Relaxed structures: Ba2AlTe4

One point defect at a time was put into Ba2AlTe4: Te vacancy (site 2 of 3); Te vacancy (site 3 of 3); Ba vacancy (8-fold site). The perfect cell has 28 atoms. Its lattice was held, and the atoms relaxed.

A neutral Te vacancy (site 2 of 3) in Ba2AlTe4 (P21/m), 28-atom cell, relaxed in r2SCAN:
27
Lattice="8.1479 6.8046 -0.0029 8.1479 -6.8046 -0.0029 -5.154 0 -9.4568" pbc="T T T"
Ba 0.71 1.647 -8.944
Ba 8.858 1.756 -8.947
Te 1.999 -1.701 -8.678
Te 1.855 5.103 -8.742
Al 4.395 -5.005 -7.643
Al 4.395 1.603 -7.643
Te -1.85 0.121 -6.993
Te 6.298 3.281 -6.996
Te 6.297 -3.2 -6.924
Te 6.297 -0.202 -6.924
Te 10.613 1.639 -5.91
Te 2.465 1.763 -5.907
Ba 3.3 -1.701 -5.425
Ba 3.762 5.103 -5.394
Ba 7.592 -5.127 -4.012
Ba 7.592 1.725 -4.012
Te 0.366 -1.701 -3.49
Te 4.894 -3.168 -2.492
Te 4.894 -0.235 -2.492
Te 12.939 0.226 -2.504
Te 4.791 3.176 -2.501
Al 7.265 -1.701 -1.935
Al 6.471 5.103 -1.829
Te 9.209 -5.05 -0.75
Te 9.209 1.648 -0.75
Ba 10.503 -1.701 -0.582
Ba 2.193 -1.701 -0.493

A neutral Te vacancy (site 2 of 3) in Ba2AlTe4 (P21/m), 28-atom cell, relaxed in PBEsol:
27
Lattice="7.9393 6.6702 -0.0411 7.9393 -6.6702 -0.0411 -4.9778 0 -9.2916" pbc="T T T"
Ba 8.645 1.732 -8.862
Ba 0.706 1.604 -8.821
Te 1.86 5.003 -8.576
Te 2.014 -1.668 -8.531
Al 4.297 -4.946 -7.555
Al 4.297 1.61 -7.555
Te -1.741 0 -6.857
Te 6.198 3.335 -6.898
Te 6.218 -3.228 -6.842
Te 6.218 -0.107 -6.842
Te 10.334 1.614 -5.839
Te 2.395 1.721 -5.798
Ba 3.328 -1.668 -5.368
Ba 3.597 5.003 -5.339
Ba 7.399 -5.027 -3.982
Ba 7.399 1.692 -3.982
Te 0.402 -1.668 -3.49
Te 12.562 0.222 -2.55
Te 4.772 -3.153 -2.478
Te 4.772 -0.182 -2.478
Te 4.622 3.113 -2.509
Al 7.138 -1.668 -1.954
Al 6.343 5.003 -1.835
Te 8.967 -4.954 -0.827
Te 8.967 1.619 -0.827
Ba 10.279 -1.668 -0.554
Ba 2.16 -1.668 -0.527

A neutral Te vacancy (site 3 of 3) in Ba2AlTe4 (P21/m), 28-atom cell, relaxed in r2SCAN:
27
Lattice="8.1479 6.8046 -0.0029 8.1479 -6.8046 -0.0029 -5.154 0 -9.4568" pbc="T T T"
Ba 0.442 1.713 -8.997
Ba 8.994 1.751 -8.886
Te 1.783 -1.646 -8.813
Te 2.129 5.261 -8.583
Al 4.27 1.924 -7.76
Al 4.464 -5.216 -7.567
Te 6.177 0.204 -7.25
Te 6.26 3.613 -7.022
Te 6.295 -3.471 -6.902
Te -1.839 -0.227 -6.815
Te 2.422 1.667 -6.019
Te 10.66 1.661 -5.857
Ba 3.657 -1.766 -5.305
Ba 3.356 5.035 -5.343
Ba 7.467 1.7 -4.199
Ba 7.755 -5.092 -4.004
Te 0.599 -1.68 -3.539
Te 8.552 -1.688 -3.512
Te 4.874 0.126 -2.602
Te 4.891 -3.939 -2.482
Te 4.949 4.008 -2.353
Al 6.422 -1.857 -1.933
Al 7.343 4.364 -1.505
Te 8.91 2.032 -0.884
Te 9.354 -5.132 -0.681
Ba 2.619 -1.629 -0.666
Ba 10.241 -1.778 -0.488

A neutral Te vacancy (site 3 of 3) in Ba2AlTe4 (P21/m), 28-atom cell, relaxed in PBEsol:
27
Lattice="7.9393 6.6702 -0.0411 7.9393 -6.6702 -0.0411 -4.9778 0 -9.2916" pbc="T T T"
Ba 0.478 1.698 -8.869
Ba 8.767 1.691 -8.824
Te 1.741 -1.618 -8.652
Te 2.187 5.149 -8.433
Al 4.202 1.879 -7.642
Al 4.35 -5.104 -7.501
Te 6.097 0.123 -7.106
Te 6.201 3.511 -6.926
Te 6.193 -3.345 -6.837
Te -1.704 -0.164 -6.705
Te 2.364 1.623 -5.899
Te 10.371 1.627 -5.806
Ba 3.58 -1.73 -5.254
Ba 3.356 4.942 -5.275
Ba 7.289 1.671 -4.152
Ba 7.548 -4.979 -3.978
Te 0.611 -1.642 -3.526
Te 8.36 -1.643 -3.54
Te 4.71 0.167 -2.597
Te 4.698 -3.878 -2.511
Te 4.785 3.907 -2.321
Al 6.251 -1.823 -1.947
Al 7.19 4.259 -1.524
Te 8.727 1.945 -0.937
Te 9.099 -5.018 -0.777
Ba 2.589 -1.6 -0.634
Ba 9.952 -1.707 -0.525

A neutral Ba vacancy (8-fold site) in Ba2AlTe4 (P21/m), 28-atom cell, relaxed in r2SCAN:
27
Lattice="8.1479 6.8046 -0.0029 8.1479 -6.8046 -0.0029 -5.154 0 -9.4568" pbc="T T T"
Ba 0.664 1.671 -8.911
Ba 8.812 1.731 -8.914
Te 2.113 -1.701 -8.691
Te 1.953 5.103 -8.734
Al 4.38 -4.927 -7.591
Al 4.38 1.525 -7.591
Te 6.317 -3.198 -6.955
Te 6.317 -0.205 -6.955
Te -1.875 0.116 -7.002
Te 6.272 3.286 -7.005
Te 10.583 1.632 -5.95
Te 2.435 1.77 -5.947
Ba 3.614 5.103 -5.382
Ba 7.637 -5.097 -4.075
Ba 7.637 1.695 -4.075
Te 0.486 -1.701 -3.493
Te 8.705 -1.701 -3.55
Te 4.819 -3.224 -2.574
Te 4.819 -0.178 -2.574
Te 12.997 0.185 -2.48
Te 4.849 3.218 -2.478
Al 6.656 5.103 -1.858
Al 6.843 -1.701 -1.749
Te 9.119 -5.056 -0.702
Te 9.119 1.654 -0.702
Ba 10.551 -1.701 -0.607
Ba 2.25 -1.701 -0.518

A neutral Ba vacancy (8-fold site) in Ba2AlTe4 (P21/m), 28-atom cell, relaxed in PBEsol:
27
Lattice="7.9393 6.6702 -0.0411 7.9393 -6.6702 -0.0411 -4.9778 0 -9.2916" pbc="T T T"
Ba 8.624 1.703 -8.854
Ba 0.685 1.632 -8.813
Te 1.942 5.003 -8.575
Te 2.1 -1.668 -8.484
Al 4.283 -4.842 -7.514
Al 4.283 1.507 -7.514
Te 6.259 -3.188 -6.867
Te 6.259 -0.147 -6.867
Te -1.75 0.048 -6.864
Te 6.19 3.288 -6.905
Te 10.307 1.611 -5.882
Te 2.367 1.724 -5.841
Ba 3.502 5.003 -5.353
Ba 7.443 -4.994 -4.024
Ba 7.443 1.659 -4.024
Te 0.545 -1.668 -3.494
Te 8.509 -1.668 -3.539
Te 4.673 -3.23 -2.579
Te 4.673 -0.105 -2.579
Te 12.613 0.161 -2.536
Te 4.673 3.174 -2.495
Al 6.542 5.003 -1.864
Al 6.66 -1.668 -1.715
Te 8.91 -4.976 -0.791
Te 8.91 1.641 -0.791
Ba 10.276 -1.668 -0.596
Ba 2.225 -1.668 -0.524
